Relaxed structures: La2IrNi4Sb3

The amount of Sn in La2IrNi4Sb3 was varied, by putting it in place of one Sb atom (4-fold site) in cells of 40 and 20 atoms. In each cell the atoms and the lattice relaxed.

La2IrNi4Sb3 (P-4m2), relaxed in SOGGA (VASP):
{"group": "P-4m2", "cell": {"a": 4.265, "c": 10.183}, "sites": [["Ir", "1c", 0.5, 0.5, 0.5], ["La", "2g", 0, 0.5, 0.7462], ["Ni", "1a", 0, 0, 0], ["Ni", "1b", 0.5, 0.5, 0], ["Ni", "2g", 0, 0.5, 0.371], ["Sb", "1d", 0, 0, 0.5], ["Sb", "2g", 0, 0.5, 0.1275]]}

La2IrNi4Sb3 (P-4m2), relaxed in r2SCAN+rVV10 (our DFT code):
{"group": "P-4m2", "cell": {"a": 4.319, "c": 10.198}, "sites": [["Ir", "1c", 0.5, 0.5, 0.5], ["La", "2g", 0, 0.5, 0.7471], ["Ni", "1a", 0, 0, 0], ["Ni", "1b", 0.5, 0.5, 0], ["Ni", "2g", 0, 0.5, 0.3734], ["Sb", "1d", 0, 0, 0.5], ["Sb", "2g", 0, 0.5, 0.1271]]}

La2IrNi4Sb3 (P-4m2), relaxed in HSE06 (our DFT code):
{"group": "P-4m2", "cell": {"a": 4.332, "c": 10.143}, "sites": [["Ir", "1c", 0.5, 0.5, 0.5], ["La", "2g", 0, 0.5, 0.7472], ["Ni", "1a", 0, 0, 0], ["Ni", "1b", 0.5, 0.5, 0], ["Ni", "2g", 0, 0.5, 0.3722], ["Sb", "1d", 0, 0, 0.5], ["Sb", "2g", 0, 0.5, 0.1248]]}

Sn substituting for Sb (4-fold site) in La2IrNi4Sb3 (P-4m2), 8.33% Sn, relaxed in r2SCAN (our DFT code):
{"group": "I-4m2", "cell": {"a": 8.653, "c": 20.583}, "sites": [["Ir", "8g", 0.2382, 0.2382, 0.5], ["La", "8i", 0, 0.2495, 0.1228], ["La", "8i", 0, 0.2499, 0.6232], ["Ni", "2c", 0, 0.5, 0.25], ["Ni", "2d", 0, 0.5, 0.75], ["Ni", "4e", 0, 0, 0.2481], ["Ni", "8h", 0.2472, 0.2528, 0.75], ["Ni", "8i", 0, 0.2502, 0.9395], ["Ni", "8i", 0, 0.2525, 0.4327], ["Sb", "2a", 0, 0, 0], ["Sb", "4f", 0, 0.5, 0.0005], ["Sb", "8i", 0, 0.2494, 0.3115], ["Sb", "8i", 0, 0.2504, 0.8154], ["Sn", "2b", 0, 0, 0.5]]}

Sn substituting for Sb (4-fold site) in La2IrNi4Sb3 (P-4m2), 8.33% Sn, relaxed in PBEsol (our DFT code):
{"group": "I-4m2", "cell": {"a": 8.553, "c": 20.502}, "sites": [["Ir", "8g", 0.2397, 0.2397, 0.5], ["La", "8i", 0, 0.2497, 0.6231], ["La", "8i", 0, 0.2499, 0.1227], ["Ni", "2c", 0, 0.5, 0.25], ["Ni", "2d", 0, 0.5, 0.75], ["Ni", "4e", 0, 0, 0.2481], ["Ni", "8h", 0.247, 0.253, 0.75], ["Ni", "8i", 0, 0.2501, 0.9382], ["Ni", "8i", 0, 0.2525, 0.4321], ["Sb", "2a", 0, 0, 0], ["Sb", "4f", 0, 0.5, 0.0004], ["Sb", "8i", 0, 0.2493, 0.3117], ["Sb", "8i", 0, 0.2505, 0.8157], ["Sn", "2b", 0, 0, 0.5]]}

Sn substituting for Sb (4-fold site) in La2IrNi4Sb3 (P-4m2), 8.33% Sn, relaxed in SOGGA (VASP):
{"group": "I-4m2", "cell": {"a": 8.508, "c": 20.474}, "sites": [["Ir", "8g", 0.2406, 0.2406, 0.5], ["La", "8i", 0, 0.2497, 0.6231], ["La", "8i", 0, 0.2499, 0.1226], ["Ni", "2c", 0, 0.5, 0.25], ["Ni", "2d", 0, 0.5, 0.75], ["Ni", "4e", 0, 0, 0.2482], ["Ni", "8h", 0.2472, 0.2528, 0.75], ["Ni", "8i", 0, 0.2501, 0.9377], ["Ni", "8i", 0, 0.2525, 0.4321], ["Sb", "2a", 0, 0, 0], ["Sb", "4f", 0, 0.5, 0.0003], ["Sb", "8i", 0, 0.2493, 0.312], ["Sb", "8i", 0, 0.2505, 0.8156], ["Sn", "2b", 0, 0, 0.5]]}

Sn substituting for Sb (4-fold site) in La2IrNi4Sb3 (P-4m2), 8.33% Sn, relaxed in r2SCAN+rVV10 (our DFT code):
{"group": "I-4m2", "cell": {"a": 8.615, "c": 20.511}, "sites": [["Ir", "8g", 0.2391, 0.2391, 0.5], ["La", "8i", 0, 0.2496, 0.1229], ["La", "8i", 0, 0.2498, 0.6233], ["Ni", "2c", 0, 0.5, 0.25], ["Ni", "2d", 0, 0.5, 0.75], ["Ni", "4e", 0, 0, 0.2482], ["Ni", "8h", 0.2473, 0.2527, 0.75], ["Ni", "8i", 0, 0.2501, 0.9391], ["Ni", "8i", 0, 0.2524, 0.4328], ["Sb", "2a", 0, 0, 0], ["Sb", "4f", 0, 0.5, 0.0004], ["Sb", "8i", 0, 0.2494, 0.3116], ["Sb", "8i", 0, 0.2504, 0.8154], ["Sn", "2b", 0, 0, 0.5]]}

Sn substituting for Sb (4-fold site) in La2IrNi4Sb3 (P-4m2), 8.33% Sn, relaxed in HSE06 (our DFT code):
{"group": "I-4m2", "cell": {"a": 8.631, "c": 20.47}, "sites": [["Ir", "8g", 0.2339, 0.2339, 0.5], ["La", "8i", 0, 0.249, 0.1226], ["La", "8i", 0, 0.25, 0.6231], ["Ni", "2c", 0, 0.5, 0.25], ["Ni", "2d", 0, 0.5, 0.75], ["Ni", "4e", 0, 0, 0.2476], ["Ni", "8h", 0.2463, 0.2537, 0.75], ["Ni", "8i", 0, 0.2503, 0.9397], ["Ni", "8i", 0, 0.254, 0.4303], ["Sb", "2a", 0, 0, 0], ["Sb", "4f", 0, 0.5, 0.0004], ["Sb", "8i", 0, 0.2492, 0.3097], ["Sb", "8i", 0, 0.2505, 0.8154], ["Sn", "2b", 0, 0, 0.5]]}

Sn substituting for Sb (4-fold site) in La2IrNi4Sb3 (P-4m2), 16.7% Sn, relaxed in r2SCAN (our DFT code):
{"group": "I-42m", "cell": {"a": 6.11, "c": 20.629}, "sites": [["Ir", "4c", 0, 0.5, 0], ["La", "8i", 0.2496, 0.2496, 0.1231], ["Ni", "4d", 0, 0.5, 0.25], ["Ni", "4e", 0, 0, 0.2502], ["Ni", "8i", 0.2482, 0.2482, 0.4357], ["Sb", "2b", 0, 0, 0.5], ["Sb", "8i", 0.2499, 0.2499, 0.8135], ["Sn", "2a", 0, 0, 0]]}

Sn substituting for Sb (4-fold site) in La2IrNi4Sb3 (P-4m2), 16.7% Sn, relaxed in PBEsol (our DFT code):
{"group": "I-42m", "cell": {"a": 6.038, "c": 20.557}, "sites": [["Ir", "4c", 0, 0.5, 0], ["La", "8i", 0.2497, 0.2497, 0.1229], ["Ni", "4d", 0, 0.5, 0.25], ["Ni", "4e", 0, 0, 0.2502], ["Ni", "8i", 0.2481, 0.2481, 0.4348], ["Sb", "2b", 0, 0, 0.5], ["Sb", "8i", 0.2497, 0.2497, 0.8137], ["Sn", "2a", 0, 0, 0]]}

Sn substituting for Sb (4-fold site) in La2IrNi4Sb3 (P-4m2), 16.7% Sn, relaxed in SOGGA (VASP):
{"group": "I-42m", "cell": {"a": 6.007, "c": 20.538}, "sites": [["Ir", "4c", 0, 0.5, 0], ["La", "8i", 0.2498, 0.2498, 0.1228], ["Ni", "4d", 0, 0.5, 0.25], ["Ni", "4e", 0, 0, 0.2503], ["Ni", "8i", 0.2481, 0.2481, 0.4345], ["Sb", "2b", 0, 0, 0.5], ["Sb", "8i", 0.2497, 0.2497, 0.8138], ["Sn", "2a", 0, 0, 0]]}

Sn substituting for Sb (4-fold site) in La2IrNi4Sb3 (P-4m2), 16.7% Sn, relaxed in r2SCAN+rVV10 (our DFT code):
{"group": "I-42m", "cell": {"a": 6.083, "c": 20.561}, "sites": [["Ir", "4c", 0, 0.5, 0], ["La", "8i", 0.2496, 0.2496, 0.1232], ["Ni", "4d", 0, 0.5, 0.25], ["Ni", "4e", 0, 0, 0.2502], ["Ni", "8i", 0.2482, 0.2482, 0.4355], ["Sb", "2b", 0, 0, 0.5], ["Sb", "8i", 0.2498, 0.2498, 0.8135], ["Sn", "2a", 0, 0, 0]]}

Sn substituting for Sb (4-fold site) in La2IrNi4Sb3 (P-4m2), 16.7% Sn, relaxed in HSE06 (our DFT code):
{"group": "I-42m", "cell": {"a": 6.091, "c": 20.526}, "sites": [["Ir", "4c", 0, 0.5, 0], ["La", "8i", 0.2497, 0.2497, 0.1232], ["Ni", "4d", 0, 0.5, 0.25], ["Ni", "4e", 0, 0, 0.2505], ["Ni", "8i", 0.2474, 0.2474, 0.4343], ["Sb", "2b", 0, 0, 0.5], ["Sb", "8i", 0.2496, 0.2496, 0.8124], ["Sn", "2a", 0, 0, 0]]}
